Relaxed structures: InGa3N4

The amount of Pb in strained InGa3N4 was varied, by putting it in place of one Ga atom (site 1 of 2) in cells of 32 and 16 atoms. In each cell the atoms and the lattice normal to the strained plane relaxed.

Pb substituting for Ga (site 1 of 2) in InGa3N4 (Amm2), under -0.5% of biaxial strain in the (010) plane ({110} on the underlying cubic axes), 8.33% Pb, relaxed in PBE (VASP):
{"group": "Imm2", "cell": {"a": 6.756, "b": 13.141, "c": 9.334}, "sites": [["Ga", "2b", 0, 0.5, 0.5018], ["Ga", "4d", 0, 0.2507, 0.5002], ["Ga", "8e", 0.243, 0.3724, 0.7437], ["Ga", "8e", 0.2485, 0.3729, 0.2579], ["In", "2a", 0, 0, 0.0032], ["In", "2b", 0, 0.5, 0], ["In", "4d", 0, 0.2515, 0.0039], ["N", "4c", 0.2352, 0.5, 0.6305], ["N", "4c", 0.2387, 0.5, 0.1492], ["N", "4d", 0, 0.1258, 0.8618], ["N", "4d", 0, 0.1397, 0.3537], ["N", "4d", 0, 0.3745, 0.3803], ["N", "4d", 0, 0.3748, 0.8572], ["N", "8e", 0.2333, 0.2464, 0.6288], ["Pb", "2a", 0, 0, 0.4997]]}

Pb substituting for Ga (site 1 of 2) in InGa3N4 (Amm2), under -0.5% of biaxial strain in the (010) plane ({110} on the underlying cubic axes), 16.7% Pb, relaxed in PBE (VASP):
16
Lattice="0 6.5705 0 4.6672 -3.2853 3.4493 4.6672 3.2853 -3.4493" pbc="T T T"
N 6.006 6.571 -1.775
Ga 7.016 1.655 -1.701
Ga 7.016 4.915 -1.701
N 5.877 3.285 -1.62
In 0.036 0 0
Pb 4.691 0 0
N 8.013 1.641 0
N 3.367 1.778 0
In 0.025 3.285 0
Ga 4.667 3.285 0
N 3.367 4.792 0
N 8.013 4.93 0
N 5.877 3.285 1.62
Ga 7.016 1.655 1.701
Ga 7.016 4.915 1.701
N 6.006 0 1.775
